Relaxed structures: Sn3Si5

In Sn3Si5, one Sn atom in 12 (site 2 of 2) was replaced by Al or Ga. All runs used one cell of 32 atoms, in which the atoms and the lattice relaxed.

Sn3Si5 (P-4m2), relaxed in r2SCAN:
{"group": "P-4m2", "cell": {"a": 4.147, "c": 11.762}, "sites": [["Si", "1b", 0.5, 0.5, 0], ["Si", "2g", 0, 0.5, 0.108], ["Si", "2g", 0, 0.5, 0.6304], ["Sn", "1c", 0.5, 0.5, 0.5], ["Sn", "2e", 0, 0, 0.2394]]}

Al substituting for Sn (site 2 of 2) in Sn3Si5 (P-4m2), 1 in 12, relaxed in r2SCAN:
{"group": "I-4m2", "cell": {"a": 8.235, "c": 23.599}, "sites": [["Al", "2c", 0, 0.5, 0.25], ["Si", "2a", 0, 0, 0], ["Si", "2b", 0, 0, 0.5], ["Si", "4f", 0, 0.5, 0.5003], ["Si", "8i", 0, 0.2485, 0.6848], ["Si", "8i", 0, 0.2496, 0.9456], ["Si", "8i", 0, 0.25, 0.4459], ["Si", "8i", 0, 0.2612, 0.1876], ["Sn", "2d", 0, 0.5, 0.75], ["Sn", "4e", 0, 0, 0.2485], ["Sn", "16j", 0.2467, 0.2502, 0.1207]]}

Al substituting for Sn (site 2 of 2) in Sn3Si5 (P-4m2), 1 in 12, relaxed in PBEsol:
{"group": "I-4m2", "cell": {"a": 8.212, "c": 23.506}, "sites": [["Al", "2c", 0, 0.5, 0.25], ["Si", "2a", 0, 0, 0], ["Si", "2b", 0, 0, 0.5], ["Si", "4f", 0, 0.5, 0.5002], ["Si", "8i", 0, 0.2483, 0.6848], ["Si", "8i", 0, 0.2497, 0.9458], ["Si", "8i", 0, 0.2499, 0.4461], ["Si", "8i", 0, 0.2614, 0.1875], ["Sn", "2d", 0, 0.5, 0.75], ["Sn", "4e", 0, 0, 0.2483], ["Sn", "16j", 0.2467, 0.2501, 0.1206]]}

Ga substituting for Sn (site 2 of 2) in Sn3Si5 (P-4m2), 1 in 12, relaxed in r2SCAN:
{"group": "I-4m2", "cell": {"a": 8.226, "c": 23.562}, "sites": [["Ga", "2c", 0, 0.5, 0.25], ["Si", "2a", 0, 0, 0], ["Si", "2b", 0, 0, 0.5], ["Si", "4f", 0, 0.5, 0.5008], ["Si", "8i", 0, 0.2484, 0.6848], ["Si", "8i", 0, 0.2488, 0.9451], ["Si", "8i", 0, 0.2504, 0.4461], ["Si", "8i", 0, 0.264, 0.1886], ["Sn", "2d", 0, 0.5, 0.75], ["Sn", "4e", 0, 0, 0.2485], ["Sn", "16j", 0.2458, 0.251, 0.121]]}

Ga substituting for Sn (site 2 of 2) in Sn3Si5 (P-4m2), 1 in 12, relaxed in PBEsol:
{"group": "I-4m2", "cell": {"a": 8.203, "c": 23.468}, "sites": [["Ga", "2c", 0, 0.5, 0.25], ["Si", "2a", 0, 0, 0], ["Si", "2b", 0, 0, 0.5], ["Si", "4f", 0, 0.5, 0.5009], ["Si", "8i", 0, 0.2482, 0.6847], ["Si", "8i", 0, 0.2488, 0.9453], ["Si", "8i", 0, 0.2504, 0.4463], ["Si", "8i", 0, 0.2643, 0.1887], ["Sn", "2d", 0, 0.5, 0.75], ["Sn", "4e", 0, 0, 0.2483], ["Sn", "16j", 0.2456, 0.251, 0.1209]]}
